Crystal record: RuTa2NbO8 (Cmm2)

This crystal was derived from HfTa2NbO8 (Cmm2; itself made from NbO2 by substitution) by replacing Hf by Ru.

How was it computed?
We optimised the atoms and lattice with plane-wave LDA in Quantum ESPRESSO, keeping the symmetry. We then ran LAK (VASP) on the result. For comparison we relaxed it with the machine-learned potential PET-OMat-S.

Computing times, on virtual CPUs of a shared server
Method | k-points | One run
LDA (Quantum ESPRESSO) | 6×6×5 | 1.7 min on 8 CPUs
LAK (VASP) | 6×6×5 | not given
PET-OMat-S | n/a | under 1 s on 1 CPU
One run is the wall time to compute the 12-atom cell from scratch, at fixed geometry with those k-points, plus any analysis of its bands, orbitals and charges, which differs between methods.

A machine-learned potential finds that this structure, once disturbed, distorts and gains at least 12 meV per atom. The density of states is a broadened average over interpolated bands, and can be 20% or more from the value at the Fermi level itself.

Where are the atoms?
Orthorhombic, Cmm2 (No. 35), with a = 6.765 Å, b = 6.781 Å, c = 5.785 Å
O 4d (0.295, 0, 0.000), 4e (0, 0.214, 0.261), 4d (0.294, 0, 0.495), 4e (0, 0.200, 0.745)
Nb 2b (0, 1/2, 0.757)
Ru 2a (0, 0, 0.013)
Ta 2b (0, 1/2, 0.240), 2a (0, 0, 0.488)

What does the calculation predict?
Property | Method and value
Formation energy (eV/atom) | LDA gives −2.726
Volume per atom (Å³) | LDA gives 11.06, PET-OMat-S gives 11.83
Bulk modulus (GPa) | PET-OMat-S gives 231
Density of states within 0.4 eV of E_F (states/eV per atom) | LDA gives 0.20, LAK gives 0.15

It has no band gap in LDA, and the states at the Fermi level are mainly Nb d, Ta d and Ru d.

What is known of its stability?
At 0 K, PET-OMat-S finds it unstable, with imaginary vibration in a supercell of 48 atoms (down to 81i cm⁻¹).